Relaxed structures: NaFeO2

In NaFeO2, one Fe atom in 8 was replaced by Mn, Co or Sn. All runs used one cell of 32 atoms, in which the atoms and the lattice relaxed.

Mn substituting for Fe in NaFeO2 (Pc), 1 in 8, spin-polarized, relaxed in HSE06:
32
Lattice="5.7715 0.0092 5.4471 5.7397 -0.079 -5.4135 -0.0273 7.0362 5.4879" pbc="T T T"
O 6.409 1.127 -3.072
Fe 5.35 2.611 -2.626
O 8.321 0.499 -0.771
O 2.631 0.581 -0.811
O 5.463 2.835 -0.779
Na 6.198 0.81 0.042
Na 9.103 2.577 -0.002
Na 3.358 2.556 0.077
Fe 6.101 4.357 0.087
O 5.98 4.132 1.927
O 6.462 1.139 2.357
O 3.564 2.326 2.402
O 9.33 2.349 2.351
Fe 2.456 0.877 2.808
Fe 8.264 0.869 2.797
Fe 5.375 2.61 2.797
Na 2.431 4.35 2.752
Na 8.113 4.272 2.835
Na 5.258 6.133 2.805
O 5.546 2.943 4.61
O 2.168 4.628 5.072
O 10.808 5.853 5.114
O 7.998 4.499 5.234
O 5.001 5.796 5.193
Na 6.246 0.891 5.44
Mn 6.165 4.419 5.61
Fe 3.191 6.099 5.579
Fe 9.01 6.056 5.599
O 6.056 4.273 7.444
O 3.037 6.392 7.415
O 8.906 6.4 7.422
Na 5.223 6.229 8.213

Mn substituting for Fe in NaFeO2 (Pc), 1 in 8, spin-polarized, relaxed in PBEsol (doubtful: it relaxed to a cell whose proportions differ from the given one's by over 8%):
32
Lattice="5.7064 0.0077 5.4265 5.6742 -0.0685 -5.3921 -0.0215 6.9415 5.4596" pbc="T T T"
O 6.347 1.121 -3.076
Fe 5.289 2.575 -2.627
O 8.229 0.483 -0.79
O 2.631 0.56 -0.824
O 5.418 2.825 -0.803
Na 9.001 2.534 0.003
Na 6.139 0.811 0.06
Na 3.343 2.529 0.093
Fe 6.038 4.312 0.089
O 5.909 4.069 1.903
O 9.227 2.319 2.338
O 6.393 1.13 2.376
O 3.529 2.3 2.408
Fe 2.428 0.869 2.797
Fe 8.175 0.868 2.794
Fe 5.315 2.581 2.793
Na 8.02 4.226 2.819
Na 2.39 4.293 2.757
Na 5.197 6.066 2.792
O 5.491 2.936 4.6
O 2.146 4.563 5.054
O 10.677 5.775 5.099
O 7.868 4.445 5.193
O 4.971 5.714 5.164
Na 6.193 0.871 5.416
Mn 6.089 4.357 5.583
Fe 3.165 6.011 5.556
Fe 8.899 5.972 5.58
O 5.977 4.205 7.369
O 3.015 6.321 7.364
O 8.79 6.327 7.372
Na 5.157 6.147 8.198

Mn substituting for Fe in NaFeO2 (Pc), 1 in 8, spin-polarized, relaxed in r2SCAN:
32
Lattice="5.7444 0.0092 5.4186 5.7089 -0.0796 -5.381 -0.0256 7.0117 5.4576" pbc="T T T"
O 6.368 1.117 -3.064
Fe 5.317 2.6 -2.616
O 8.271 0.499 -0.758
O 2.621 0.579 -0.801
O 5.433 2.826 -0.773
Na 6.16 0.808 0.045
Na 9.052 2.56 -0.004
Na 3.344 2.542 0.084
Fe 6.074 4.344 0.087
O 5.952 4.123 1.924
O 6.425 1.131 2.348
O 9.276 2.346 2.331
O 3.54 2.322 2.393
Na 2.428 4.332 2.738
Fe 2.437 0.873 2.794
Fe 8.222 0.867 2.784
Fe 5.346 2.601 2.785
Na 8.073 4.253 2.824
Na 5.239 6.116 2.796
O 5.518 2.936 4.601
O 2.167 4.601 5.037
O 10.76 5.838 5.083
O 7.957 4.475 5.2
O 4.992 5.784 5.164
Na 6.215 0.885 5.406
Mn 6.139 4.404 5.585
Fe 8.967 6.032 5.574
Fe 3.178 6.073 5.551
O 6.033 4.269 7.404
O 3.025 6.364 7.383
O 8.868 6.374 7.39
Na 5.195 6.214 8.168

Co substituting for Fe in NaFeO2 (Pc), 1 in 8, spin-polarized, relaxed in HSE06:
32
Lattice="5.7053 -0.0025 5.3978 5.7136 -0.0162 -5.4065 -0.0158 7.0686 5.4111" pbc="T T T"
O 6.368 1.144 -3.071
Fe 5.316 2.637 -2.648
O 2.615 0.607 -0.798
O 8.302 0.598 -0.793
O 5.445 2.9 -0.807
Na 6.157 0.858 0.001
Na 3.306 2.645 0.018
Na 9.036 2.661 -0.016
Fe 6.084 4.419 0.057
O 5.948 4.155 1.895
O 6.371 1.147 2.332
O 9.219 2.373 2.317
O 3.517 2.375 2.353
Na 2.388 4.391 2.693
Na 8.094 4.371 2.718
Na 5.247 6.189 2.725
Fe 2.454 0.893 2.776
Fe 8.175 0.884 2.762
Fe 5.324 2.639 2.77
O 5.49 2.929 4.6
O 2.173 4.675 5.028
O 10.734 5.905 5.023
O 7.896 4.639 5.067
O 5.027 5.89 5.08
Na 6.162 0.868 5.398
Co 6.106 4.441 5.476
Fe 3.219 6.155 5.486
Fe 8.937 6.15 5.476
O 5.944 4.18 7.308
O 3.065 6.438 7.322
O 8.807 6.435 7.311
Na 5.231 6.208 8.096

Co substituting for Fe in NaFeO2 (Pc), 1 in 8, spin-polarized, relaxed in PBEsol (doubtful: it relaxed to a cell whose proportions differ from the given one's by over 8%):
32
Lattice="5.6329 -0.0009 5.3735 5.6419 -0.0032 -5.383 -0.007 6.9876 5.3797" pbc="T T T"
O 6.292 1.135 -3.051
Fe 5.251 2.601 -2.627
O 2.59 0.591 -0.809
O 8.22 0.598 -0.808
O 5.393 2.895 -0.82
Na 6.091 0.858 0.008
Na 3.265 2.634 0.014
Na 8.931 2.647 -0.003
Fe 6.016 4.384 0.062
O 5.868 4.088 1.869
O 6.291 1.139 2.328
O 3.479 2.351 2.336
O 9.108 2.35 2.317
Na 2.356 4.349 2.686
Na 7.992 4.342 2.703
Na 5.182 6.119 2.717
Fe 2.428 0.89 2.766
Fe 8.07 0.886 2.756
Fe 5.255 2.606 2.765
O 5.42 2.903 4.56
O 2.151 4.634 5.012
O 7.797 4.633 5.02
O 4.969 5.846 5.041
O 10.603 5.845 4.999
Na 6.088 0.856 5.382
Fe 8.832 6.092 5.445
Co 6.026 4.392 5.454
Fe 3.197 6.09 5.455
O 5.861 4.085 7.257
O 3.033 6.386 7.261
O 8.691 6.388 7.252
Na 5.172 6.126 8.056

Co substituting for Fe in NaFeO2 (Pc), 1 in 8, spin-polarized, relaxed in r2SCAN:
32
Lattice="5.654 -0.0035 5.3548 5.6772 -0.0119 -5.3791 -0.0211 7.0597 5.3724" pbc="T T T"
O 6.309 1.138 -3.059
Fe 5.268 2.631 -2.636
O 2.595 0.609 -0.793
O 8.247 0.609 -0.791
O 5.398 2.9 -0.803
Na 6.107 0.868 -0.011
Na 3.264 2.649 0.007
Na 8.973 2.664 -0.036
Fe 6.044 4.417 0.049
O 5.9 4.15 1.881
O 6.304 1.139 2.301
O 3.475 2.384 2.331
O 9.129 2.37 2.281
Fe 8.101 0.879 2.73
Fe 5.277 2.634 2.748
Na 2.366 4.388 2.668
Na 8.042 4.37 2.672
Na 5.214 6.179 2.707
Fe 2.428 0.896 2.757
O 5.461 2.909 4.572
O 7.841 4.648 4.989
O 2.164 4.664 4.991
O 5.001 5.907 5.048
O 10.657 5.903 4.965
Na 6.104 0.854 5.357
Co 6.057 4.437 5.432
Fe 8.867 6.143 5.422
Fe 3.198 6.151 5.444
O 5.872 4.164 7.257
O 3.031 6.434 7.271
O 8.73 6.42 7.252
Na 5.188 6.198 8.024

Sn substituting for Fe in NaFeO2 (Pc), 1 in 8, spin-polarized, relaxed in HSE06:
32
Lattice="5.8255 0.0117 5.4203 5.8084 -0.0145 -5.4023 0.0068 7.1397 5.4284" pbc="T T T"
O 6.501 1.185 -3.014
Fe 5.402 2.64 -2.576
O 2.549 0.644 -0.799
O 8.493 0.594 -0.786
O 5.584 2.952 -0.749
O 5.227 6.004 -0.262
Na 6.312 0.877 -0.03
Na 3.427 2.64 -0.014
Na 9.148 2.649 0.039
Fe 6.228 4.464 0.136
O 6.073 4.171 1.983
O 6.51 1.156 2.291
O 3.581 2.373 2.309
O 9.426 2.373 2.392
Fe 5.391 2.596 2.722
Na 2.455 4.424 2.741
Na 8.302 4.425 2.683
Na 5.333 6.296 2.672
Fe 2.508 0.908 2.785
Fe 8.308 0.904 2.778
O 5.467 2.836 4.6
O 5.025 6.109 5.013
O 2.232 4.715 5.111
O 8.28 4.707 5.053
Sn 6.252 4.522 5.398
Na 6.286 0.905 5.474
Fe 3.204 6.281 5.502
Fe 9.236 6.264 5.531
O 3.147 6.53 7.345
O 6.055 4.232 7.389
O 8.98 6.518 7.364
Na 5.334 6.304 8.183

Sn substituting for Fe in NaFeO2 (Pc), 1 in 8, spin-polarized, relaxed in PBEsol (doubtful: it relaxed to a cell whose proportions differ from the given one's by over 8%):
32
Lattice="5.7403 0.0098 5.4024 5.7365 -0.0036 -5.3985 0.0057 7.0662 5.4092" pbc="T T T"
O 6.432 1.196 -3.005
Fe 5.333 2.615 -2.546
O 2.508 0.601 -0.834
O 8.414 0.578 -0.834
O 5.529 2.946 -0.749
O 5.162 5.935 -0.234
Na 6.246 0.865 -0.056
Na 3.375 2.617 -0.048
Na 9.022 2.597 0.056
Fe 6.156 4.419 0.169
O 5.998 4.132 1.992
O 6.42 1.151 2.253
O 3.518 2.38 2.271
O 9.303 2.336 2.399
Na 8.213 4.404 2.631
Na 5.249 6.253 2.626
Fe 5.305 2.557 2.681
Fe 2.49 0.922 2.765
Fe 8.182 0.896 2.754
Na 2.412 4.389 2.782
O 5.378 2.789 4.568
O 4.981 6.049 4.939
O 8.119 4.674 4.964
O 2.213 4.657 5.144
Sn 6.142 4.454 5.399
Na 6.199 0.895 5.483
Fe 3.165 6.217 5.479
Fe 9.107 6.205 5.494
O 3.127 6.507 7.285
O 8.81 6.456 7.292
O 5.954 4.208 7.398
Na 5.259 6.259 8.211

Sn substituting for Fe in NaFeO2 (Pc), 1 in 8, spin-polarized, relaxed in r2SCAN:
32
Lattice="5.7736 0.0093 5.3874 5.7641 -0.0065 -5.3775 0.0064 7.1205 5.3927" pbc="T T T"
O 6.443 1.181 -3.005
Fe 5.354 2.635 -2.549
O 2.526 0.639 -0.797
O 8.435 0.608 -0.793
O 5.539 2.946 -0.726
O 5.196 5.99 -0.251
Na 6.261 0.871 -0.052
Na 3.378 2.649 -0.043
Na 9.064 2.636 0.04
Fe 6.189 4.453 0.157
O 6.04 4.178 2.001
O 6.442 1.137 2.254
O 3.522 2.4 2.267
O 9.334 2.371 2.375
Na 8.257 4.43 2.625
Na 5.293 6.289 2.62
Fe 5.332 2.578 2.678
Fe 2.492 0.918 2.758
Fe 8.228 0.898 2.751
Na 2.439 4.416 2.755
O 5.417 2.824 4.569
O 5.021 6.082 4.942
O 8.164 4.713 4.966
O 2.235 4.691 5.103
Na 6.222 0.902 5.446
Sn 6.187 4.49 5.376
Fe 3.194 6.267 5.462
Fe 9.156 6.255 5.483
O 3.157 6.527 7.296
O 8.883 6.483 7.312
O 6.003 4.23 7.368
Na 5.304 6.29 8.164
